Relaxed structures: Re

Biaxial strain was applied to pure Re in the (0001) plane. Positive strain is tensile. The atoms and the rest of the lattice relaxed, so that the only stress is the imposed one.

Re (P63/mmc), -2.4% biaxial strain in the (0001) plane, relaxed in PBEsol (our DFT code):
{"group": "P6_3/mmc", "cell": {"a": 2.685, "c": 4.512}, "sites": [["Re", "2c", "1/3", "2/3", 0.25]]}

Re (P63/mmc), -2.4% biaxial strain in the (0001) plane, relaxed in AM05 (VASP):
{"group": "P6_3/mmc", "cell": {"a": 2.678, "c": 4.503}, "sites": [["Re", "2c", "1/3", "2/3", 0.25]]}

Re (P63/mmc), -2.4% biaxial strain in the (0001) plane, relaxed in r2SCAN (our DFT code):
{"group": "P6_3/mmc", "cell": {"a": 2.691, "c": 4.532}, "sites": [["Re", "2c", "1/3", "2/3", 0.25]]}

Re (P63/mmc), -1.2% biaxial strain in the (0001) plane, relaxed in PBEsol (our DFT code):
{"group": "P6_3/mmc", "cell": {"a": 2.718, "c": 4.475}, "sites": [["Re", "2c", "1/3", "2/3", 0.25]]}

Re (P63/mmc), -1.2% biaxial strain in the (0001) plane, relaxed in AM05 (VASP):
{"group": "P6_3/mmc", "cell": {"a": 2.711, "c": 4.467}, "sites": [["Re", "2c", "1/3", "2/3", 0.25]]}

Re (P63/mmc), -1.2% biaxial strain in the (0001) plane, relaxed in r2SCAN (our DFT code):
{"group": "P6_3/mmc", "cell": {"a": 2.724, "c": 4.497}, "sites": [["Re", "2c", "1/3", "2/3", 0.25]]}

Re (P63/mmc), +1.2% biaxial strain in the (0001) plane, relaxed in PBEsol (our DFT code):
{"group": "P6_3/mmc", "cell": {"a": 2.784, "c": 4.404}, "sites": [["Re", "2c", "1/3", "2/3", 0.25]]}

Re (P63/mmc), +1.2% biaxial strain in the (0001) plane, relaxed in AM05 (VASP):
{"group": "P6_3/mmc", "cell": {"a": 2.777, "c": 4.395}, "sites": [["Re", "2c", "1/3", "2/3", 0.25]]}

Re (P63/mmc), +1.2% biaxial strain in the (0001) plane, relaxed in r2SCAN (our DFT code):
{"group": "P6_3/mmc", "cell": {"a": 2.79, "c": 4.427}, "sites": [["Re", "2c", "1/3", "2/3", 0.25]]}

Re (P63/mmc), +2.4% biaxial strain in the (0001) plane, relaxed in PBEsol (our DFT code):
{"group": "P6_3/mmc", "cell": {"a": 2.817, "c": 4.369}, "sites": [["Re", "2c", "1/3", "2/3", 0.25]]}

Re (P63/mmc), +2.4% biaxial strain in the (0001) plane, relaxed in AM05 (VASP):
{"group": "P6_3/mmc", "cell": {"a": 2.81, "c": 4.359}, "sites": [["Re", "2c", "1/3", "2/3", 0.25]]}

Re (P63/mmc), +2.4% biaxial strain in the (0001) plane, relaxed in r2SCAN (our DFT code):
{"group": "P6_3/mmc", "cell": {"a": 2.823, "c": 4.389}, "sites": [["Re", "2c", "1/3", "2/3", 0.25]]}

Re (P63/mmc), +2.4% biaxial strain in the (0001) plane, other dimensions held, relaxed in PBEsol (our DFT code):
{"group": "P6_3/mmc", "cell": {"a": 2.817, "c": 4.443}, "sites": [["Re", "2c", "1/3", "2/3", 0.25]]}

Re (P63/mmc), +2.4% biaxial strain in the (0001) plane, other dimensions held, relaxed in AM05 (VASP):
{"group": "P6_3/mmc", "cell": {"a": 2.81, "c": 4.433}, "sites": [["Re", "2c", "1/3", "2/3", 0.25]]}

Re (P63/mmc), +2.4% biaxial strain in the (0001) plane, other dimensions held, relaxed in r2SCAN (our DFT code):
{"group": "P6_3/mmc", "cell": {"a": 2.823, "c": 4.466}, "sites": [["Re", "2c", "1/3", "2/3", 0.25]]}
